Tetragonal BaAl2GaSi from first principles

BaAl2GaSi was built from BaGa3Si (I4mm) by replacing 66.7% of the Ga by Al in an ordered pattern.

Method
r2SCAN: meta-GGA DFT (our DFT code), gave the structure
HSE06: hybrid DFT (our DFT code), relaxed for itself
PBEsol: plane-wave DFT (our DFT code), relaxed for itself
PET-MAD-S 1.6: machine-learned potential, relaxed for itself

Computing times, on virtual CPUs of a shared AMD EPYC server
Method | k-points | One run
r2SCAN (our DFT code) | 9×9×9 | 52 s on 1 CPU
r2SCAN (VASP) | 9×9×9 | not given
PBEsol (our DFT code) | 9×9×9 | 33 s on 1 CPU
MS2 (GPAW) | 9×9×9 | not given
HSE06 (our DFT code) | 7×7×7 | 72 s on 2 CPUs
PET-MAD-S 1.6 | n/a | under 1 s on 1 CPU
One run is the wall time to compute the 5-atom cell from scratch, at fixed geometry with those k-points, plus any analysis of its bands, orbitals and charges, which differs between methods.

HSE06 tends to make a metal's bands too wide and its moments too large, so a GGA is often nearer to measurement. The density of states is a broadened average over interpolated bands, and can be 20% or more from the value at the Fermi level itself.

Structure
data_BaAl2GaSi
_symmetry_space_group_name_H-M 'I4mm'
_symmetry_Int_Tables_number 107
_cell_length_a 4.454
_cell_length_b 4.454
_cell_length_c 11.074
_cell_angle_alpha 90
_cell_angle_beta 90
_cell_angle_gamma 90
loop_
_atom_site_label
_atom_site_fract_x
_atom_site_fract_y
_atom_site_fract_z
Si1 0 0 0.3772
Ga1 0 0 0.6251
Al1 0 0.5 0.2517
Ba1 0 0 0.0006

Properties
Property | r2SCAN | HSE06 | PBEsol | PET-MAD-S 1.6
Formation energy (eV/atom) | −0.353 | −0.337 | −0.357 | −0.380
Volume per atom (Å³) | 21.97 | 21.83 | 21.27 | 21.82
Bulk modulus (GPa) | n/a | 59 | 61 | 55
Density of states within 0.4 eV of E_F (states/eV per atom) | 0.40 | 0.34 | 0.40 | n/a
Shear modulus (GPa) | n/a | n/a | 33 | 32
Debye temperature from elasticity (K) | n/a | n/a | 324 | 320

It has no band gap in r2SCAN. It has none in HSE06 either.

Stability
At 0 K, r2SCAN finds no imaginary vibration at the zone centre.